Crystal record: La3Ti2RuO9 (P4/mmm)

La3Ti2RuO9 was derived from La3Ti2FeO9 (P4/mmm; itself made from LaTiO3 by substitution) by replacing Fe by Ru.

Method
The DFT code relaxed the cell in PBEsol, with the DFT code's soft PAW datasets, plane waves to 420 eV, Gaussian smearing of 0.1 eV. That geometry also served for r2SCAN. A copy was also relaxed with the machine-learned potential MACE-MPA-0.

Computing times, on virtual CPUs of a shared Intel Xeon (Granite Rapids) server
Method | k-points | One run
PBEsol | 8×8×3 | 69 s on 1 CPU
r2SCAN | 8×8×3 | 64 s on 1 CPU
MACE-MPA-0 | n/a | under 1 s on 1 CPU
One run is the wall time to compute the 15-atom cell from scratch, at fixed geometry with those k-points, plus any analysis of its bands, orbitals and charges, which differs between methods.

A machine-learned potential finds that this structure, once disturbed, distorts and gains at least 56 meV per atom. The density of states is a broadened average over interpolated bands, and can be 20% or more from the value at the Fermi level itself.

Structure
The crystal is tetragonal (P4/mmm). Its primitive cell in extended XYZ format, in Å:
15
Lattice="3.9403 0 0 0 3.9403 0 0 0 11.614" pbc="T T T"
O 0 1.97 5.807
O 1.97 1.97 7.789
O 1.97 0 5.807
O 0 1.97 1.86
O 1.97 1.97 3.825
O 1.97 0 1.86
O 0 1.97 9.754
O 1.97 1.97 0
O 1.97 0 9.754
Ti 1.97 1.97 1.941
Ti 1.97 1.97 9.673
Ru 1.97 1.97 5.807
La 0 0 7.574
La 0 0 4.04
La 0 0 0

Stability
At 0 K, MACE-MPA-0 finds it unstable, with imaginary vibration at the zone centre (down to 138i cm⁻¹).

Properties
Property | Method and value
Formation energy (eV/atom) | PBEsol gives −2.920
Volume per atom (Å³) | PBEsol gives 12.02, MACE-MPA-0 gives 12.53
Density of states within 0.4 eV of E_F (states/eV per atom) | PBEsol gives 0.35, r2SCAN gives 0.30

It has no band gap in PBEsol.